MgSn2CoO4 (Pm)

MgSn2CoO4 was modelled from MgCd2ZnO4 (P3m1; itself made from ZnO by substitution) by replacing Zn by Co, then replacing Cd by Sn.

How was it computed?
We optimised the atoms and lattice with plane-wave PBEsol in our DFT code, keeping the symmetry. We then ran optB88-vdW (VASP) on the result.

Computing times, on virtual CPUs of a shared Intel Xeon (Granite Rapids) server
Method | k-points | One run
PBEsol (our DFT code) | 10×6×3 | 96 s on 12 CPUs
optB88-vdW (VASP) | 10×6×3 | not given
HSEsol (our DFT code) | 6×3×2 | 16 min on 4 CPUs
One run is the wall time to compute the 16-atom cell from scratch, at fixed geometry with those k-points, plus any analysis of its bands, orbitals and charges, which differs between methods.

An atom moved by 1.1 Å as the cell relaxed, so its bonds may not be those that it was built with. The cell's proportions changed by 44% as it relaxed. To within 0.02 Å, the relaxed crystal has the higher symmetry Cm. In a test of crystals so near a higher symmetry, about one in twenty had stopped over 1 meV per atom short of its minimum. PBEsol often misses the gap of magnetic compounds like this one. The density of states is a broadened average over interpolated bands, and can be 20% or more from the value at the Fermi level itself. Bulk MgSn2CoO4 was computed with one antiparallel order, which can lower its symmetry. At its relaxed geometry under PBEsol, the parallel order ends within 15 meV per magnetic atom, so the true order is left open.

Where are the atoms?
The crystal is monoclinic (Pm). Its primitive cell in POSCAR format:
MgSn2CoO4
1.0
0 3.3681 0
-1.0242 0 -5.5919
-12.2629 0 -1.888
O Mg Co Sn
8 2 2 4
Direct
0 0.0282 0.4331
0.5 0.3189 0.2561
0 0.0181 0.9468
0.5 0.0445 0.6345
0.5 0.5281 0.4331
0 0.8188 0.2562
0.5 0.518 0.9469
0 0.5446 0.6345
0.5 0.174 0.4566
0 0.6741 0.4566
0 0.1586 0.2621
0.5 0.6586 0.2621
0.5 0.1136 0.0412
0 0.8108 0.7301
0 0.6137 0.0413
0.5 0.3108 0.7301

What does the calculation predict?
Formation energy (eV/atom): PBEsol gives −1.309
Volume per atom (Å³): PBEsol gives 14.03
Density of states within 0.4 eV of E_F (states/eV per atom): PBEsol gives 0.40, optB88-vdW gives 0.35

It has no band gap in PBEsol, and the states at the Fermi level are mainly Co d. The machine-learned potential SevenNet-l3i5 has no result, as it relaxes the crystal to another structure.